Computed properties of TaW3Ru2 (Cmmm)

TaW3Ru2 was built from TaW3Ag2 (Cmmm; itself made from W by substitution) by replacing Ag by Ru.

Our DFT code relaxed the cell in r2SCAN, with our DFT code's soft PAW datasets, plane waves to 500 eV, Gaussian smearing of 0.1 eV. A copy was also relaxed with PBEsol (our DFT code).

Computing times, on virtual CPUs of a shared AMD EPYC server
Method | k-points | One run
r2SCAN (our DFT code) | 15×15×3 | 69 s on 1 CPU
PBEsol (our DFT code) | 15×15×3 | 59 s on 1 CPU
r2SCAN+rVV10 (our DFT code) | 15×15×3 | 82 s on 2 CPUs
MGGAC (VASP) | 15×15×3 | not given
HSE06 (our DFT code) | 12×12×3 | 44 s on 6 CPUs
HISS (our DFT code) | 12×12×3 | 62 s on 6 CPUs
PBEsol+DMFT (w2dynamics) | 14×14×4 | not given
One run is the wall time to compute the 6-atom cell from scratch, at fixed geometry with those k-points, plus any analysis of its bands, orbitals and charges, which differs between methods. DMFT's k-points and times are for primitive cells, which can have fewer atoms, and one run covers its bands and all the iterations of its loop.

A machine-learned potential finds that this structure, once disturbed, distorts and gains at least 30 meV per atom. The plasma energy is the unscreened one, from the bands' slopes on the Fermi surface, which was sampled on a fine grid of its own, and not on the k-mesh. It is not the plasmon's energy, which is shifted by transitions between bands. Among metals that have been measured, Drude fits to optical data mostly come within 10% of such values for simple and noble metals. They are up to about 40% lower for transition metals and their compounds, and lower still for strongly correlated ones. The mean over directions is a root mean square. Spin-orbit coupling can matter with Ta and W: in tests on metals with 5d elements, it lowered the plasma energy by 5% typically and 17% at most. The product ρλ of resistivity and mean free path follows from the Fermi surface alone, which was sampled on a fine grid of its own, and not on the k-mesh. It assumes one mean free path λ for all electrons, and gives neither ρ nor λ by itself. The smaller it is, the less resistivity a thin film's or wire's surfaces add. As a guide to real films it is rough: among metals that have been measured, fits to resistivity against thickness match it for some, and are larger for most, at times tenfold. The mean over directions is a harmonic one. Spin-orbit coupling can matter with Ta and W: in tests on W and Pt, it raised ρλ by 10 to 25%.

Property | r2SCAN | PBEsol
Formation energy (eV/atom) | 0.053 | 0.064
Volume per atom (Å³) | 15.48 | 15.27
Drude plasma energy (mean over directions), in eV | 5.89 | 5.91
Resistivity times mean free path, ρλ (mean over directions), in 10⁻¹⁶ Ω m² | 7.35 | 6.92

It has no band gap in r2SCAN, and the states at the Fermi level are mainly Ru d and W d. It has none in HSE06 or HISS either. Dynamical mean-field theory (PBEsol+DMFT in w2dynamics; U = 4.7 eV and J = 0.62 eV on Ru d) describes the paramagnet at 600 K. Such results depend on U and J. The paramagnet is a Fermi liquid. It has a mass enhancement of 1.2 and no large unscreened d moment.

At 0 K, PBEsol finds it unstable against strain. In r2SCAN it is unstable against its elements.

The crystal is orthorhombic (Cmmm). Its primitive cell in fractional coordinates:
a, b, c = 2.764, 2.764, 12.903 Å; α, β, γ = 90°, 90°, 109.58°
Ru 0.5 0.5 0.1637
Ru 0.5 0.5 0.8363
Ta 0 0 0
W 0 0 0.3284
W 0.5 0.5 0.5
W 0 0 0.6716